Relaxed structures: LiGeSe2

In LiGeSe2, one Ge atom in 6 (site 3 of 3) was replaced by Al or Bi. All runs used one cell of 24 atoms, in which the atoms and the lattice relaxed.

LiGeSe2 (P-1), relaxed in PBEsol:
{"group": "P-1", "cell": {"a": 6.688, "b": 8.597, "c": 10.548, "alpha": 75.02, "beta": 76.72, "gamma": 69.41}, "sites": [["Ge", "2i", 0.0415, 0.0269, 0.2939], ["Ge", "2i", 0.0535, 0.7394, 0.5935], ["Ge", "2i", 0.07, 0.617, 0.9477], ["Li", "1a", 0, 0, 0], ["Li", "1f", 0.5, 0, 0.5], ["Li", "2i", 0.0114, 0.352, 0.6906], ["Li", "2i", 0.4684, 0.3144, 0.1787], ["Se", "2i", 0.2387, 0.3321, 0.4251], ["Se", "2i", 0.247, 0.1414, 0.0944], ["Se", "2i", 0.2533, 0.0174, 0.7514], ["Se", "2i", 0.2684, 0.6675, 0.076], ["Se", "2i", 0.2814, 0.5264, 0.7431], ["Se", "2i", 0.3057, 0.783, 0.3944]]}

Al substituting for Ge (site 3 of 3) in LiGeSe2 (P-1), 1 in 6, relaxed in PBEsol:
24
Lattice="6.6616 0.0683 0.0083 3.115 8.0594 -0.0846 2.5021 1.9741 10.1089" pbc="T T T"
Li 6.649 0.078 0.013
Ge 7.6 3.368 0.476
Se 4.146 5.493 0.703
Se 2.278 1.3 0.934
Li 4.539 2.834 1.807
Se 8.673 8.362 2.427
Se 6.867 4.375 2.613
Ge 1.102 0.774 2.948
Li 9.372 5.809 3.084
Se 5.501 7.117 3.926
Ge 8.081 2.952 4.094
Se 3.663 3.447 4.267
Li 7.622 9 4.956
Se 8.615 6.584 5.772
Ge 4.182 7.141 5.941
Se 6.797 3.029 6.119
Li 2.894 4.24 6.941
Ge 11.129 9.326 7.082
Se 5.395 5.718 7.419
Se 3.576 1.681 7.606
Li 7.778 7.244 8.257
Se 9.951 8.84 9.102
Se 8.175 4.614 9.42
Al 4.837 6.943 9.436

Al substituting for Ge (site 3 of 3) in LiGeSe2 (P-1), 1 in 6, relaxed in r2SCAN:
24
Lattice="6.8351 0.093 0.0523 3.2242 8.1752 -0.067 2.6408 2.0066 10.2682" pbc="T T T"
Ge 7.821 3.454 0.573
Se 4.238 5.466 0.644
Se 2.283 1.327 0.961
Li 4.639 2.77 1.869
Se 9.028 8.452 2.517
Se 7.135 4.433 2.724
Ge 1.148 0.781 2.997
Li 9.642 5.884 3.24
Se 5.646 7.263 4.037
Ge 8.315 2.975 4.187
Se 3.721 3.444 4.302
Li 7.889 9.138 5.063
Se 8.973 6.775 5.964
Ge 4.367 7.293 6.077
Se 7.065 3.047 6.229
Li 3.093 4.338 6.966
Ge 11.511 9.496 7.258
Se 5.544 5.829 7.528
Se 3.648 1.78 7.743
Li 8.097 7.509 8.43
Se 10.375 8.982 9.297
Al 5.017 6.997 9.576
Se 8.491 4.799 9.703
Li 9.452 2.117 10.317

Bi substituting for Ge (site 3 of 3) in LiGeSe2 (P-1), 1 in 6, relaxed in PBEsol:
24
Lattice="6.6746 0.0658 0.052 3.1286 8.4195 -0.168 2.5592 1.9353 10.2266" pbc="T T T"
Ge 7.401 3.095 0.59
Se 4.347 6.028 0.595
Se 2.278 1.187 0.987
Li 4.568 2.526 1.923
Se 6.697 4.264 2.623
Se 8.697 8.618 2.562
Ge 1.106 0.719 3.047
Li 3.158 6.076 3.108
Se 5.492 7.38 3.921
Ge 8.071 2.978 4.106
Se 3.598 3.617 4.163
Li 7.821 9.419 5.018
Se 8.711 6.861 5.996
Ge 4.254 7.453 6.002
Se 6.788 2.989 6.139
Li 2.919 4.37 6.89
Ge 11.224 9.72 7.07
Se 5.575 5.955 7.316
Se 3.641 1.791 7.554
Li 7.827 7.961 8.251
Se 9.972 9.501 9.096
Se 8.147 4.387 9.549
Bi 4.737 7.1 9.656
Li 5.716 10.339 10.033
